Tetragonal AlNiCu4 from first principles

This crystal was derived from IrNiCu4 (P4/mmm) by replacing Ir by Al.

Structure relaxed by r2SCAN in a DFT program. Relaxed separately: the hybrid HSE06.

Computing times, on virtual CPUs of a shared Intel Xeon server
Method | k-points | One run
r2SCAN | 14×14×4 | 94 s on 1 CPU
r2SCAN+rVV10 | 14×14×4 | 75 s on 1 CPU
HSEsol+SOC | 11×11×3 | 2.9 min on 12 CPUs
HSE06 | 11×11×3 | 87 s on 4 CPUs
PBEsol+DMFT (w2dynamics) | 18×18×6 | not given
One run is the wall time to compute the 6-atom cell from scratch, at fixed geometry with those k-points, plus any analysis of its bands, orbitals and charges, which differs between methods. DMFT's k-points and times are for primitive cells, which can have fewer atoms, and one run covers its bands and all the iterations of its loop.

The cell's proportions changed by 51% as it relaxed. A machine-learned potential finds that this structure, once disturbed, distorts and gains at least 19 meV per atom. The properties listed below are for a state with no moment on Ni. The plasma energy is the unscreened one, from the bands' slopes on the Fermi surface, which was sampled on a fine grid of its own, and not on the k-mesh. It is not the plasmon's energy, which is shifted by transitions between bands. Among metals that have been measured, Drude fits to optical data mostly come within 10% of such values for simple and noble metals. They are up to about 40% lower for transition metals and their compounds, and lower still for strongly correlated ones. The mean over directions is a root mean square. The product ρλ of resistivity and mean free path follows from the Fermi surface alone, which was sampled on a fine grid of its own, and not on the k-mesh. It assumes one mean free path λ for all electrons, and gives neither ρ nor λ by itself. The smaller it is, the less resistivity a thin film's or wire's surfaces add. As a guide to real films it is rough: among metals that have been measured, fits to resistivity against thickness match it for some, and are larger for most, at times tenfold. The mean over directions is a harmonic one. HSE06 tends to make a metal's bands too wide and its moments too large, so a GGA is often nearer to measurement.

The crystal is tetragonal (P4/mmm). Its primitive cell in POSCAR format:
AlNiCu4
1.0
2.89 0 0
0 2.89 0
0 0 8.4
Ni Cu Al
1 4 1
Direct
0 0 0
0 0 0.3242
0 0 0.6758
0.5 0.5 0.1595
0.5 0.5 0.8405
0.5 0.5 0.5

Property | r2SCAN | HSE06
Formation energy (eV/atom) | −0.059 | −0.033
Volume per atom (Å³) | 11.69 | 12.06
Drude plasma energy (mean over directions), in eV | 6.22 | n/a
Resistivity times mean free path, ρλ (mean over directions), in 10⁻¹⁶ Ω m² | 8.66 | n/a

It has no band gap in r2SCAN. It has none in HSEsol+SOC or HSE06 either. Dynamical mean-field theory (PBEsol+DMFT in w2dynamics; U = 8.5 eV and J = 0.93 eV on Ni d) describes the paramagnet at 600 K. Such results depend on U and J. The paramagnet is a Fermi liquid. It has a mass enhancement of 1.4 and no large unscreened d moment.

At 0 K, PBEsol in a DFT program finds it unstable against strain, though HSE06 finds no imaginary vibration at the zone centre.